Relaxed structures: Ni3Sn

In Ni3Sn, one Sn atom in 6 was replaced by Li, Fe or Au. All runs used one cell of 24 atoms, in which the atoms and the lattice relaxed.

Ni3Sn (P63/mmc), relaxed in vdW-DF3-opt2 (Quantum ESPRESSO):
{"group": "P6_3/mmc", "cell": {"a": 5.264, "c": 4.217}, "sites": [["Ni", "6h", 0.1593, 0.3185, 0.75], ["Sn", "2c", "1/3", "2/3", 0.25]]}

Ni3Sn (P63/mmc), relaxed in HSE06 (our DFT code):
{"group": "P6_3/mmc", "cell": {"a": 5.228, "c": 4.216}, "sites": [["Ni", "6h", 0.161, 0.322, 0.75], ["Sn", "2c", "1/3", "2/3", 0.25]]}

Ni3Sn (P63/mmc), relaxed in HISS (our DFT code):
{"group": "P6_3/mmc", "cell": {"a": 5.194, "c": 4.199}, "sites": [["Ni", "6h", 0.1619, 0.3238, 0.25], ["Sn", "2d", "1/3", "2/3", 0.75]]}

Li substituting for Sn in Ni3Sn (P63/mmc), 1 in 6, relaxed in r2SCAN (our DFT code):
{"group": "R32", "cell": {"a": 9.032, "c": 12.501}, "sites": [["Li", "3a", 0, 0, 0], ["Ni", "9d", 0, 0.5093, 0], ["Ni", "9e", 0, 0.8259, 0.5], ["Ni", "18f", 0.0003, 0.8279, 0.1648], ["Ni", "18f", 0.0051, 0.5103, 0.6669], ["Sn", "6c", 0, 0, 0.3324], ["Sn", "9e", 0, 0.3356, 0.5]]}

Li substituting for Sn in Ni3Sn (P63/mmc), 1 in 6, relaxed in PBEsol (our DFT code):
{"group": "R32", "cell": {"a": 9.006, "c": 12.464}, "sites": [["Li", "3a", 0, 0, 0], ["Ni", "9d", 0, 0.5095, 0], ["Ni", "9e", 0, 0.8257, 0.5], ["Ni", "18f", 0.0001, 0.8283, 0.1647], ["Ni", "18f", 0.0053, 0.5101, 0.6669], ["Sn", "6c", 0, 0, 0.3326], ["Sn", "9e", 0, 0.3354, 0.5]]}

Li substituting for Sn in Ni3Sn (P63/mmc), 1 in 6, relaxed in HSE06 (our DFT code):
{"group": "R32", "cell": {"a": 9.027, "c": 12.485}, "sites": [["Li", "3b", 0, 0, 0.5], ["Ni", "9d", 0, 0.8276, 0], ["Ni", "9e", 0, 0.5066, 0.5], ["Ni", "18f", 0.0004, 0.8288, 0.6654], ["Ni", "18f", 0.0036, 0.5083, 0.167], ["Sn", "6c", 0, 0, 0.1676], ["Sn", "9d", 0, 0.3361, 0]]}

Li substituting for Sn in Ni3Sn (P63/mmc), 1 in 6, relaxed in HISS (our DFT code):
{"group": "R32", "cell": {"a": 8.975, "c": 12.43}, "sites": [["Li", "3b", 0, 0, 0.5], ["Ni", "9d", 0, 0.8284, 0], ["Ni", "9e", 0, 0.5052, 0.5], ["Ni", "18f", 0.0004, 0.8294, 0.6656], ["Ni", "18f", 0.0027, 0.5072, 0.167], ["Sn", "6c", 0, 0, 0.1676], ["Sn", "9d", 0, 0.3363, 0]]}

Fe substituting for Sn in Ni3Sn (P63/mmc), 1 in 6, spin-polarized, relaxed in r2SCAN (our DFT code):
{"group": "R32", "cell": {"a": 9.012, "c": 12.565}, "sites": [["Fe", "3b", 0, 0, 0.5], ["Ni", "9d", 0, 0.8243, 0], ["Ni", "9e", 0, 0.51, 0.5], ["Ni", "18f", 0.0011, 0.8306, 0.3361], ["Ni", "18f", 0.0085, 0.5108, 0.1665], ["Sn", "6c", 0, 0, 0.1664], ["Sn", "9d", 0, 0.3334, 0]]}

Fe substituting for Sn in Ni3Sn (P63/mmc), 1 in 6, spin-polarized, relaxed in PBEsol (our DFT code):
{"group": "R32", "cell": {"a": 8.982, "c": 12.508}, "sites": [["Fe", "3b", 0, 0, 0.5], ["Ni", "9d", 0, 0.8237, 0], ["Ni", "9e", 0, 0.5104, 0.5], ["Ni", "18f", 0.0012, 0.8318, 0.3363], ["Ni", "18f", 0.009, 0.5108, 0.1665], ["Sn", "6c", 0, 0, 0.166], ["Sn", "9d", 0, 0.3334, 0]]}

Fe substituting for Sn in Ni3Sn (P63/mmc), 1 in 6, spin-polarized, relaxed in HSE06 (our DFT code) (doubtful):
{"group": "R32", "cell": {"a": 9.071, "c": 12.751}, "sites": [["Fe", "3a", 0, 0, 0], ["Ni", "9d", 0, 0.507, 0], ["Ni", "9e", 0, 0.8232, 0.5], ["Ni", "18f", 0.0002, 0.8303, 0.1647], ["Ni", "18f", 0.0111, 0.509, 0.6666], ["Sn", "6c", 0, 0, 0.3396], ["Sn", "9e", 0, 0.3309, 0.5]]}

Fe substituting for Sn in Ni3Sn (P63/mmc), 1 in 6, spin-polarized, relaxed in HISS (our DFT code) (doubtful):
{"group": "R32", "cell": {"a": 9.221, "c": 12.939}, "sites": [["Fe", "3a", 0, 0, 0], ["Ni", "9d", 0, 0.4962, 0], ["Ni", "9e", 0, 0.8216, 0.5], ["Ni", "18f", 0.0006, 0.8357, 0.8318], ["Ni", "18f", 0.0058, 0.5144, 0.6652], ["Sn", "6c", 0, 0, 0.3488], ["Sn", "9e", 0, 0.3291, 0.5]]}

Au substituting for Sn in Ni3Sn (P63/mmc), 1 in 6, relaxed in r2SCAN (our DFT code):
{"group": "R32", "cell": {"a": 9.077, "c": 12.59}, "sites": [["Au", "3a", 0, 0, 0], ["Ni", "9d", 0, 0.5073, 0], ["Ni", "9e", 0, 0.825, 0.5], ["Ni", "18f", 0, 0.8271, 0.1675], ["Ni", "18f", 0.0006, 0.5087, 0.667], ["Sn", "6c", 0, 0, 0.3345], ["Sn", "9e", 0, 0.3345, 0.5]]}

Au substituting for Sn in Ni3Sn (P63/mmc), 1 in 6, relaxed in PBEsol (our DFT code):
{"group": "R32", "cell": {"a": 9.049, "c": 12.547}, "sites": [["Au", "3a", 0, 0, 0], ["Ni", "9d", 0, 0.5076, 0], ["Ni", "9e", 0, 0.8248, 0.5], ["Ni", "18f", 0.0001, 0.8275, 0.8327], ["Ni", "18f", 0.0011, 0.5086, 0.6669], ["Sn", "6c", 0, 0, 0.3346], ["Sn", "9e", 0, 0.3343, 0.5]]}

Au substituting for Sn in Ni3Sn (P63/mmc), 1 in 6, relaxed in vdW-DF3-opt2 (Quantum ESPRESSO):
{"group": "R32", "cell": {"a": 9.109, "c": 12.615}, "sites": [["Au", "3b", 0, 0, 0.5], ["Ni", "9d", 0, 0.8248, 0], ["Ni", "9e", 0, 0.5077, 0.5], ["Ni", "18f", 0.0001, 0.827, 0.6674], ["Ni", "18f", 0.0008, 0.5088, 0.167], ["Sn", "6c", 0, 0, 0.1655], ["Sn", "9d", 0, 0.3346, 0]]}

Au substituting for Sn in Ni3Sn (P63/mmc), 1 in 6, relaxed in HSE06 (our DFT code):
{"group": "R32", "cell": {"a": 9.061, "c": 12.599}, "sites": [["Au", "3a", 0, 0, 0], ["Ni", "9d", 0, 0.5046, 0], ["Ni", "9e", 0, 0.8271, 0.5], ["Ni", "18f", 0.0004, 0.8282, 0.1681], ["Ni", "18f", 0.0008, 0.5076, 0.3327], ["Sn", "6c", 0, 0, 0.3344], ["Sn", "9e", 0, 0.3353, 0.5]]}

Au substituting for Sn in Ni3Sn (P63/mmc), 1 in 6, relaxed in HISS (our DFT code):
{"group": "R32", "cell": {"a": 9.004, "c": 12.559}, "sites": [["Au", "3b", 0, 0, 0.5], ["Ni", "9d", 0, 0.828, 0], ["Ni", "9e", 0, 0.5032, 0.5], ["Ni", "18f", 0.0004, 0.8289, 0.6684], ["Ni", "18f", 0.0016, 0.5072, 0.8327], ["Sn", "6c", 0, 0, 0.1656], ["Sn", "9d", 0, 0.3356, 0]]}
